Relaxed structures: Hf2Cu

In Hf2Cu, every Cu atom was replaced by Ag, Cd or Au. Each began in the structure of Hf2Cu, and the atoms and the lattice relaxed within its symmetry.

Hf2Cu (I4/mmm), relaxed in PBE (SIESTA):
{"group": "I4/mmm", "cell": {"a": 3.166, "c": 11.166}, "sites": [["Cu", "2a", 0, 0, 0], ["Hf", "4e", 0, 0, 0.3436]]}

Hf2Cd (I4/mmm), relaxed in PBEsol (VASP):
{"group": "I4/mmm", "cell": {"a": 3.047, "c": 13.517}, "sites": [["Cd", "2a", 0, 0, 0], ["Hf", "4e", 0, 0, 0.3288]]}

Hf2Cd (I4/mmm), relaxed in r2SCAN (VASP):
{"group": "I4/mmm", "cell": {"a": 3.074, "c": 13.669}, "sites": [["Cd", "2a", 0, 0, 0], ["Hf", "4e", 0, 0, 0.3283]]}

Hf2Au (I4/mmm), relaxed in r2SCAN (VASP):
{"group": "I4/mmm", "cell": {"a": 3.221, "c": 11.665}, "sites": [["Au", "2a", 0, 0, 0], ["Hf", "4e", 0, 0, 0.3379]]}

Hf2Au (I4/mmm), held on the lattice of Hf2Cu, relaxed in r2SCAN (VASP):
{"group": "I4/mmm", "cell": {"a": 3.15, "c": 11.154}, "sites": [["Au", "2a", 0, 0, 0], ["Hf", "4e", 0, 0, 0.338]]}
